Relaxed structures: InGaS3

In InGaS3, one Ga atom in 8 was replaced by Si or Pb. All runs used one cell of 40 atoms, in which the atoms and the lattice relaxed.

Si substituting for Ga in InGaS3 (R3c), 1 in 8, relaxed in PBEsol:
{"group": "R3", "cell": {"a": 12.696, "c": 17.032}, "sites": [["Ga", "3a", 0, 0, 0.1448], ["Ga", "9b", 0.166, 0.3359, 0.4776], ["Ga", "9b", 0.1669, 0.3342, 0.9795], ["In", "3a", 0, 0, 0.3579], ["In", "3a", 0, 0, 0.8607], ["In", "9b", 0.1664, 0.833, 0.6911], ["In", "9b", 0.1677, 0.8317, 0.1926], ["S", "9b", 0.0226, 0.855, 0.5836], ["S", "9b", 0.0242, 0.6767, 0.0827], ["S", "9b", 0.0246, 0.179, 0.0818], ["S", "9b", 0.0249, 0.3468, 0.581], ["S", "9b", 0.1521, 0.6785, 0.5817], ["S", "9b", 0.1525, 0.0112, 0.7476], ["S", "9b", 0.1536, 0.4757, 0.0813], ["S", "9b", 0.1555, 0.1436, 0.2482], ["Si", "3a", 0, 0, 0.6502]]}

Si substituting for Ga in InGaS3 (R3c), 1 in 8, relaxed in r2SCAN:
{"group": "R3", "cell": {"a": 12.759, "c": 17.199}, "sites": [["Ga", "3a", 0, 0, 0.1436], ["Ga", "9b", 0.1654, 0.3371, 0.4753], ["Ga", "9b", 0.1664, 0.3339, 0.978], ["In", "3a", 0, 0, 0.3567], ["In", "3a", 0, 0, 0.8595], ["In", "9b", 0.1662, 0.8327, 0.6905], ["In", "9b", 0.1676, 0.832, 0.1913], ["S", "9b", 0.0206, 0.8538, 0.5848], ["S", "9b", 0.0228, 0.6753, 0.0837], ["S", "9b", 0.0232, 0.1779, 0.0827], ["S", "9b", 0.0234, 0.3457, 0.5821], ["S", "9b", 0.1528, 0.6778, 0.583], ["S", "9b", 0.1535, 0.0101, 0.7489], ["S", "9b", 0.1542, 0.4771, 0.082], ["S", "9b", 0.1566, 0.145, 0.2491], ["Si", "3a", 0, 0, 0.6463]]}

Pb substituting for Ga in InGaS3 (R3c), 1 in 8, spin-polarized, relaxed in PBEsol:
{"group": "R3", "cell": {"a": 12.823, "c": 17.256}, "sites": [["Ga", "3a", 0, 0, 0.1477], ["Ga", "9b", 0.0045, 0.5045, 0.1423], ["Ga", "9b", 0.1662, 0.3337, 0.9768], ["In", "3a", 0, 0, 0.3589], ["In", "3a", 0, 0, 0.8618], ["In", "9b", 0.006, 0.5027, 0.8559], ["In", "9b", 0.1685, 0.3397, 0.6913], ["Pb", "3a", 0, 0, 0.6459], ["S", "9b", 0.0208, 0.3428, 0.5847], ["S", "9b", 0.0225, 0.6785, 0.0792], ["S", "9b", 0.0255, 0.1763, 0.0822], ["S", "9b", 0.0277, 0.8304, 0.5763], ["S", "9b", 0.1542, 0.6751, 0.5826], ["S", "9b", 0.1542, 0.1408, 0.2493], ["S", "9b", 0.1566, 0.4762, 0.0832], ["S", "9b", 0.1623, 0.008, 0.758]]}

Pb substituting for Ga in InGaS3 (R3c), 1 in 8, spin-polarized, relaxed in r2SCAN:
{"group": "R3", "cell": {"a": 12.892, "c": 17.448}, "sites": [["Ga", "3a", 0, 0, 0.1463], ["Ga", "9b", 0.0085, 0.51, 0.1374], ["Ga", "9b", 0.1661, 0.8314, 0.9745], ["In", "3a", 0, 0, 0.3585], ["In", "3a", 0, 0, 0.8603], ["In", "9b", 0.0062, 0.5018, 0.856], ["In", "9b", 0.1667, 0.3403, 0.6893], ["Pb", "3a", 0, 0, 0.6447], ["S", "9b", 0.0176, 0.3438, 0.5874], ["S", "9b", 0.0207, 0.6802, 0.0793], ["S", "9b", 0.0227, 0.1747, 0.0851], ["S", "9b", 0.0288, 0.8297, 0.5756], ["S", "9b", 0.1543, 0.1428, 0.2512], ["S", "9b", 0.155, 0.6727, 0.5841], ["S", "9b", 0.1585, 0.4782, 0.0852], ["S", "9b", 0.1654, 0.0112, 0.7583]]}
